Relaxed structures: Na2MgSn

In Na2MgSn, every Mg atom was replaced by Ag, Cd or In. Each began in the structure of Na2MgSn, and the atoms and the lattice relaxed within its symmetry.

Na2CdSn (P63/mmc), relaxed in PBE (VASP):
{"group": "P6_3/mmc", "cell": {"a": 5.069, "c": 10.132}, "sites": [["Cd", "2b", 0, 0, 0.25], ["Na", "4f", "1/3", "2/3", 0.5813], ["Sn", "2c", "1/3", "2/3", 0.25]]}

Na2AgSn (P63/mmc), held on the lattice of Na2MgSn, relaxed in PBE (VASP):
{"group": "P6_3/mmc", "cell": {"a": 5.071, "c": 10.102}, "sites": [["Ag", "2b", 0, 0, 0.25], ["Na", "4f", "1/3", "2/3", 0.5846], ["Sn", "2c", "1/3", "2/3", 0.25]]}
